Relaxed structures: MoVS2Se2

Biaxial strain was applied to MoVS2Se2 in the (0001) plane. Positive strain is tensile. Indices refer to the conventional cell of the ordered crystal (P-6m2). The atoms and the rest of the lattice relaxed, so that the only stress is the imposed one.

MoVS2Se2 (P-6m2), -1.5% biaxial strain in the (0001) plane, spin-polarized, relaxed in PBE+D3(BJ) (GPAW):
{"group": "P-6m2", "cell": {"a": 3.169, "c": 12.111}, "sites": [["Mo", "1d", "1/3", "2/3", 0.5], ["S", "2h", "1/3", "2/3", 0.1218], ["Se", "2g", 0, 0, 0.3586], ["V", "1a", 0, 0, 0]]}

MoVS2Se2 (P-6m2), -0.75% biaxial strain in the (0001) plane, spin-polarized, relaxed in PBE+D3(BJ) (GPAW):
{"group": "P-6m2", "cell": {"a": 3.193, "c": 12.054}, "sites": [["Mo", "1d", "1/3", "2/3", 0.5], ["S", "2h", "1/3", "2/3", 0.1218], ["Se", "2g", 0, 0, 0.3587], ["V", "1a", 0, 0, 0]]}

MoVS2Se2 (P-6m2), +0.75% biaxial strain in the (0001) plane, spin-polarized, relaxed in PBE+D3(BJ) (GPAW):
{"group": "P-6m2", "cell": {"a": 3.241, "c": 11.972}, "sites": [["Mo", "1d", "1/3", "2/3", 0.5], ["S", "2h", "1/3", "2/3", 0.1215], ["Se", "2g", 0, 0, 0.3593], ["V", "1a", 0, 0, 0]]}

MoVS2Se2 (P-6m2), +1.5% biaxial strain in the (0001) plane, spin-polarized, relaxed in PBE+D3(BJ) (GPAW):
{"group": "P-6m2", "cell": {"a": 3.265, "c": 11.939}, "sites": [["Mo", "1d", "1/3", "2/3", 0.5], ["S", "2h", "1/3", "2/3", 0.1213], ["Se", "2g", 0, 0, 0.3597], ["V", "1a", 0, 0, 0]]}

MoVS2Se2 (P-6m2), +1.5% biaxial strain in the (0001) plane, other dimensions held, spin-polarized, relaxed in PBE+D3(BJ) (GPAW):
{"group": "P-6m2", "cell": {"a": 3.265, "c": 12.01}, "sites": [["Mo", "1d", "1/3", "2/3", 0.5], ["S", "2h", "1/3", "2/3", 0.1208], ["Se", "2g", 0, 0, 0.3604], ["V", "1a", 0, 0, 0]]}
